Relaxed structures: In3AlN3As

In In3AlN3As, every In atom was replaced by Ga or Sb. Each began in the structure of In3AlN3As, and the atoms and the lattice relaxed within its symmetry.

In3AlN3As (P3m1), unstable to distortion according to a learned potential, relaxed in PBEsol (VASP):
{"group": "P3m1", "cell": {"a": 3.539, "c": 12.261}, "sites": [["Al", "1a", 0, 0, 0.2436], ["As", "1c", "2/3", "1/3", 0.6704], ["In", "1a", 0, 0, 0.7945], ["In", "1c", "2/3", "1/3", 0.0273], ["In", "1c", "2/3", "1/3", 0.4515], ["N", "1a", 0, 0, 0.3972], ["N", "1a", 0, 0, 0.9688], ["N", "1c", "2/3", "1/3", 0.2067]]}

Ga3AlN3As (P3m1), relaxed in PBEsol (VASP):
{"group": "P3m1", "cell": {"a": 3.305, "c": 11.36}, "sites": [["Al", "1a", 0, 0, 0.2389], ["As", "1c", "2/3", "1/3", 0.6777], ["Ga", "1a", 0, 0, 0.7969], ["Ga", "1c", "2/3", "1/3", 0.0199], ["Ga", "1c", "2/3", "1/3", 0.4575], ["N", "1a", 0, 0, 0.4073], ["N", "1a", 0, 0, 0.9682], ["N", "1c", "2/3", "1/3", 0.1936]]}

Ga3AlN3As (P3m1), held on the lattice of In3AlN3As, relaxed in PBEsol (VASP):
{"group": "P3m1", "cell": {"a": 3.539, "c": 12.259}, "sites": [["Al", "1a", 0, 0, 0.1973], ["As", "1c", "2/3", "1/3", 0.7534], ["Ga", "1a", 0, 0, 0.8478], ["Ga", "1c", "2/3", "1/3", 0.0256], ["Ga", "1c", "2/3", "1/3", 0.3643], ["N", "1a", 0, 0, 0.0199], ["N", "1a", 0, 0, 0.3604], ["N", "1c", "2/3", "1/3", 0.1914]]}
